Relaxed structures: Cd3ZnS2Se2

Films of Cd3ZnS2Se2 with (010) faces were cut to different thicknesses. Each has the bulk's composition, and bare surfaces. Indices refer to the conventional cell of the ordered crystal (Cm). The in-plane lattice was held at the bulk's, and all atoms relaxed.

Cd3ZnS2Se2 (Cm), relaxed in PBEsol (GPAW):
{"group": "Cm", "cell": {"a": 15.242, "b": 4.12, "c": 7.14, "beta": 117.63}, "sites": [["Cd", "2a", 0.0003, 0.5, 0.1751], ["Cd", "2a", 0.2475, 0, 0.5901], ["Cd", "2a", 0.2488, 0.5, 0.0745], ["S", "2a", 0.06, 0, 0.4087], ["S", "2a", 0.314, 0, 0.9825], ["Se", "2a", 0.0552, 0.5, 0.8734], ["Se", "2a", 0.3194, 0.5, 0.4841], ["Zn", "2a", 0.0009, 0, 0.6576]]}

The (010) surface of Cd3ZnS2Se2 (Cm), 4.1 Å film, relaxed in PBEsol (GPAW):
16
Lattice="13.5034 0.0022 0 -0.0388 7.1396 0 0 0 15.0649" pbc="T T F"
S 11.013 5.969 6.197
Se 0.932 1.289 6.251
Se 4.451 5.964 6.317
S 7.626 1.069 6.523
Cd 13.292 6.259 7.057
Cd 9.984 0.819 7.164
Cd 3.271 0.887 7.239
Zn 6.612 6.312 7.265
Zn 13.383 2.743 7.8
Cd 10.003 4.458 7.826
Cd 3.213 4.387 7.901
Cd 6.56 2.688 8.008
S 0.855 4.637 8.542
Se 11.222 2.396 8.747
Se 7.665 4.86 8.814
S 4.281 2.398 8.867

The (010) surface of Cd3ZnS2Se2 (Cm), 6.2 Å film, relaxed in PBEsol (GPAW):
24
Lattice="13.5034 0.0022 0 -0.0388 7.1396 0 0 0 17.1299" pbc="T T F"
S 10.993 5.743 6.344
Se 4.334 5.817 6.285
S 7.558 1.19 6.422
Se 0.809 1.479 6.405
Cd 9.91 0.708 6.86
Cd 3.243 0.882 6.872
Cd 13.293 6.317 6.923
Zn 6.529 6.39 6.96
Cd 6.853 2.329 8.565
Se 11.14 2.294 8.565
Zn 0.173 2.434 8.565
S 4.306 2.39 8.565
S 0.88 4.721 8.565
Cd 3.475 4.795 8.565
Cd 10.283 4.792 8.565
Se 7.592 4.895 8.565
Cd 13.293 6.317 10.207
Zn 6.529 6.39 10.17
Cd 9.91 0.708 10.27
Cd 3.243 0.882 10.258
S 7.558 1.19 10.707
Se 0.809 1.479 10.725
S 10.993 5.743 10.786
Se 4.334 5.817 10.845

The (010) surface of Cd3ZnS2Se2 (Cm), 8.3 Å film, relaxed in PBEsol (GPAW):
32
Lattice="13.5034 0.0022 0 -0.0388 7.1396 0 0 0 19.1948" pbc="T T F"
Se 4.332 5.848 6.246
S 10.98 5.831 6.251
S 7.532 1.145 6.449
Se 0.824 1.418 6.393
Cd 9.888 0.739 6.944
Cd 3.22 0.842 7.049
Cd 13.246 6.314 7.028
Zn 6.491 6.369 7.063
Zn 0.103 2.463 8.447
Cd 3.429 4.728 8.416
Cd 10.184 4.804 8.368
Cd 6.816 2.334 8.515
Se 11.113 2.358 8.569
S 0.865 4.688 8.564
S 4.286 2.366 8.691
Se 7.549 4.886 8.653
Se 0.817 1.315 10.542
S 11.018 5.937 10.504
S 7.636 1.12 10.63
Se 4.342 5.927 10.625
Cd 0.045 5.902 10.68
Zn 6.835 6.034 10.748
Cd 3.451 1.233 10.827
Cd 10.2 1.159 10.779
Zn 13.262 2.8 12.132
Cd 9.953 4.413 12.146
Cd 6.513 2.743 12.167
Cd 3.117 4.308 12.251
S 0.761 4.714 12.746
Se 7.556 4.989 12.802
S 4.247 2.26 12.943
Se 11.103 2.28 12.948

The (010) surface of Cd3ZnS2Se2 (Cm), 10.3 Å film, relaxed in PBEsol (GPAW):
40
Lattice="13.5034 0.0022 0 -0.0388 7.1396 0 0 0 21.2597" pbc="T T F"
Se 4.32 5.826 6.229
S 10.948 5.781 6.325
S 7.506 1.166 6.448
Se 0.786 1.417 6.44
Cd 9.854 0.714 6.905
Cd 3.206 0.83 6.966
Cd 13.217 6.306 7.042
Zn 6.476 6.379 7.031
Cd 3.417 4.755 8.435
Cd 6.815 2.336 8.55
Zn 0.091 2.442 8.523
Se 11.105 2.358 8.496
Cd 10.181 4.814 8.498
S 4.286 2.394 8.56
S 0.857 4.672 8.563
Se 7.538 4.887 8.616
S 7.638 1.114 10.63
Cd 10.195 1.138 10.63
Se 0.785 1.329 10.63
Cd 3.415 1.283 10.63
Cd 0.059 5.895 10.63
S 11.023 5.902 10.63
Se 4.302 5.958 10.63
Zn 6.771 6.064 10.63
Se 7.538 4.887 12.643
Cd 6.815 2.336 12.71
Zn 0.091 2.442 12.737
S 4.286 2.394 12.699
S 0.857 4.672 12.697
Se 11.105 2.358 12.764
Cd 3.417 4.755 12.825
Cd 10.181 4.814 12.762
Cd 13.217 6.306 14.218
Zn 6.476 6.379 14.229
Cd 3.206 0.83 14.294
Cd 9.854 0.714 14.355
S 7.506 1.166 14.812
Se 0.786 1.417 14.82
S 10.948 5.781 14.934
Se 4.32 5.826 15.03
